Relaxed structures: Pb2AlNbO6

In Pb2AlNbO6, every Al atom was replaced by Sc or In. Each began in the structure of Pb2AlNbO6, and the atoms and the lattice relaxed within its symmetry.

Pb2AlNbO6 (Fm-3m), relaxed in r2SCAN+rVV10+SOC (our DFT code):
{"group": "Fm-3m", "cell": {"a": 7.823}, "sites": [["Al", "4a", 0, 0, 0], ["Nb", "4b", 0, 0, 0.5], ["O", "24e", 0, 0, 0.2455], ["Pb", "8c", 0.25, 0.25, 0.25]]}

Pb2AlNbO6 (Fm-3m), relaxed in HISS (our DFT code):
{"group": "Fm-3m", "cell": {"a": 7.8}, "sites": [["Al", "4a", 0, 0, 0], ["Nb", "4b", 0, 0, 0.5], ["O", "24e", 0, 0, 0.2468], ["Pb", "8c", 0.25, 0.25, 0.25]]}

Pb2ScNbO6 (Fm-3m), unstable to distortion according to a learned potential, relaxed in r2SCAN+rVV10+SOC (our DFT code):
{"group": "Fm-3m", "cell": {"a": 8.107}, "sites": [["Nb", "4b", 0, 0, 0.5], ["O", "24e", 0, 0, 0.2559], ["Pb", "8c", 0.25, 0.25, 0.25], ["Sc", "4a", 0, 0, 0]]}

Pb2ScNbO6 (Fm-3m), unstable to distortion according to a learned potential, relaxed in HISS (our DFT code):
{"group": "Fm-3m", "cell": {"a": 8.085}, "sites": [["Nb", "4b", 0, 0, 0.5], ["O", "24e", 0, 0, 0.2569], ["Pb", "8c", 0.25, 0.25, 0.25], ["Sc", "4a", 0, 0, 0]]}

Pb2InNbO6 (Fm-3m), unstable to distortion according to a learned potential, relaxed in LDA (GPAW):
{"group": "Fm-3m", "cell": {"a": 8.085}, "sites": [["In", "4a", 0, 0, 0], ["Nb", "4b", 0, 0, 0.5], ["O", "24e", 0, 0, 0.2591], ["Pb", "8c", 0.25, 0.25, 0.25]]}

Pb2InNbO6 (Fm-3m), unstable to distortion according to a learned potential, relaxed in r2SCAN+rVV10+SOC (our DFT code):
{"group": "Fm-3m", "cell": {"a": 8.179}, "sites": [["In", "4a", 0, 0, 0], ["Nb", "4b", 0, 0, 0.5], ["O", "24e", 0, 0, 0.2588], ["Pb", "8c", 0.25, 0.25, 0.25]]}

Pb2InNbO6 (Fm-3m), unstable to distortion according to a learned potential, relaxed in HISS (our DFT code):
{"group": "Fm-3m", "cell": {"a": 8.147}, "sites": [["In", "4a", 0, 0, 0], ["Nb", "4b", 0, 0, 0.5], ["O", "24e", 0, 0, 0.2594], ["Pb", "8c", 0.25, 0.25, 0.25]]}

Pb2ScNbO6 (Fm-3m), held on the lattice of Pb2AlNbO6, relaxed in r2SCAN (our DFT code):
{"group": "Fm-3m", "cell": {"a": 7.847}, "sites": [["Nb", "4b", 0, 0, 0.5], ["O", "24e", 0, 0, 0.2541], ["Pb", "8c", 0.25, 0.25, 0.25], ["Sc", "4a", 0, 0, 0]]}

Pb2ScNbO6 (Fm-3m), held on the lattice of Pb2AlNbO6, relaxed in PBEsol (our DFT code):
{"group": "Fm-3m", "cell": {"a": 7.824}, "sites": [["Nb", "4b", 0, 0, 0.5], ["O", "24e", 0, 0, 0.2538], ["Pb", "8c", 0.25, 0.25, 0.25], ["Sc", "4a", 0, 0, 0]]}

Pb2ScNbO6 (Fm-3m), held on the lattice of Pb2AlNbO6, relaxed in r2SCAN+rVV10+SOC (our DFT code):
{"group": "Fm-3m", "cell": {"a": 7.823}, "sites": [["Nb", "4b", 0, 0, 0.5], ["O", "24e", 0, 0, 0.2539], ["Pb", "8c", 0.25, 0.25, 0.25], ["Sc", "4a", 0, 0, 0]]}

Pb2ScNbO6 (Fm-3m), held on the lattice of Pb2AlNbO6, relaxed in HISS (our DFT code):
{"group": "Fm-3m", "cell": {"a": 7.8}, "sites": [["Nb", "4b", 0, 0, 0.5], ["O", "24e", 0, 0, 0.2547], ["Pb", "8c", 0.25, 0.25, 0.25], ["Sc", "4a", 0, 0, 0]]}

Pb2ScNbO6 (Fm-3m), held on the lattice of Pb2AlNbO6, relaxed in HSE06 (VASP):
{"group": "Fm-3m", "cell": {"a": 7.827}, "sites": [["Nb", "4b", 0, 0, 0.5], ["O", "24e", 0, 0, 0.2548], ["Pb", "8c", 0.25, 0.25, 0.25], ["Sc", "4a", 0, 0, 0]]}
